Computed properties of MnPt2CoB2 (Cm)

MnPt2CoB2 was derived from MnFe2CoB2 (Cm; itself made from Fe2B by substitution) by replacing Fe by Pt.

How was it computed?
VASP relaxed the cell in PBEsol, with PBE PAW potentials (B, Mn_pv, Co, Pt), a 520 eV cutoff, Gaussian smearing of 0.1 eV. That geometry also served for LDA (GPAW). A copy was also relaxed with the machine-learned potential PET-OMat-S.

Computing times, on virtual CPUs of a shared server
Method | k-points | One run
PBEsol (VASP) | 11×11×11 | not given
LDA (GPAW) | 11×11×11 | 8.3 min on 8 CPUs
PET-OMat-S | n/a | under 1 s on 1 CPU
One run is the wall time to compute the 6-atom cell from scratch, at fixed geometry with those k-points, plus any analysis of its bands, orbitals and charges, which differs between methods.

The density of states is a broadened average over interpolated bands, and can be 20% or more from the value at the Fermi level itself. The formation energy's elemental references include antiferromagnetic fcc Mn. Bulk MnPt2CoB2 was computed with parallel spins. At its relaxed geometry under PBEsol, one antiparallel start ends within 15 meV per magnetic atom, so the true order is left open.

Where are the atoms?
data_MnPt2CoB2
_symmetry_space_group_name_H-M 'Cm'
_symmetry_Int_Tables_number 8
_cell_length_a 7.498
_cell_length_b 4.513
_cell_length_c 5.299
_cell_angle_alpha 90
_cell_angle_beta 134.63
_cell_angle_gamma 90
loop_
_atom_site_label
_atom_site_fract_x
_atom_site_fract_y
_atom_site_fract_z
B1 0.4932 0.2869 0.0026
Mn1 0.8356 0 0.1756
Pt1 0.1704 0 0.8433
Pt2 0.3572 0 0.5422
Co1 0.6504 0 0.4336

What is known of its stability?
At 0 K, PET-OMat-S finds no imaginary vibration in a supercell of 48 atoms.

What does the calculation predict?
Formation energy (eV/atom): PBEsol gives −0.166, PET-OMat-S gives −0.142
Spin moment per atom (μB): PBEsol gives 0.66, LDA gives 0.59
Volume per atom (Å³): PBEsol gives 10.63, PET-OMat-S gives 11.04
Bulk modulus (GPa): PET-OMat-S gives 156
Density of states at E_F (states/eV per atom): PBEsol gives 0.74, LDA gives 0.77

It has no band gap in PBEsol, and the states at the Fermi level are mainly Co d, Pt d and Mn d.